BaCaCdTe3 (Cmcm)

This crystal was derived from BaCaZnS3 (Cmcm) by replacing Zn by Cd, then replacing S by Te.

How was it computed?
Structure relaxed by r2SCAN in our DFT code. Also run on that structure: the hybrid HSE06 (VASP). Relaxed separately: PBEsol (our DFT code).

Computing times, on virtual CPUs of a shared AMD EPYC server
Method | k-points | One run
r2SCAN (our DFT code) | 6×6×2 | 94 s on 2 CPUs
PBEsol (our DFT code) | 6×6×2 | 79 s on 1 CPU
r2SCAN+D3(BJ) (our DFT code) | 6×6×2 | 66 s on 1 CPU
TASK (VASP) | 6×6×2 | not given
r2SCAN0 (our DFT code) | 3×3×1 | 59 s on 2 CPUs
HSE06 (VASP) | 3×3×1 | not given
One run is the wall time to compute the 12-atom cell from scratch, at fixed geometry with those k-points, plus any analysis of its bands, orbitals and charges, which differs between methods.

Spin-orbit coupling is left out of the properties listed below, though the crystal holds Te.

Where are the atoms?
The crystal is orthorhombic (Cmcm). Its primitive cell in extended XYZ format, in Å:
12
Lattice="2.3131 -7.6696 0 2.3131 7.6696 0 0 0 11.8845" pbc="T T T"
Te 2.313 6.411 2.971
Te 2.313 -6.411 8.913
Te 2.313 -2.133 6.676
Te 2.313 2.133 5.208
Te 2.313 2.133 0.734
Te 2.313 -2.133 11.151
Ca 0 0 0
Ca 0 0 5.942
Cd 2.313 0.443 2.971
Cd 2.313 -0.443 8.913
Ba 2.313 -3.942 2.971
Ba 2.313 3.942 8.913

What is known of its stability?
At 0 K, r2SCAN finds no imaginary vibration at the zone centre, though PBEsol finds almost no stiffness against one strain.

What does the calculation predict?
Property | Method and value
Band gap (eV) | r2SCAN gives 1.89, HSE06 gives 2.24, PBEsol gives 1.37
Formation energy (eV/atom) | r2SCAN gives −1.510, PBEsol gives −1.266
Volume per atom (Å³) | r2SCAN gives 35.14, PBEsol gives 33.09
Mean static permittivity | r2SCAN gives 13.8
Harmonic-mean electron mass (m_e) | r2SCAN gives 0.416, PBEsol gives 0.435

In r2SCAN the gap is indirect; the valence edge is mainly Te p. r2SCAN0 typically makes a semiconductor's gap 0.7 eV too wide. The hybrid r2SCAN0 in our DFT code disagrees on the band gap, giving 3.14 eV.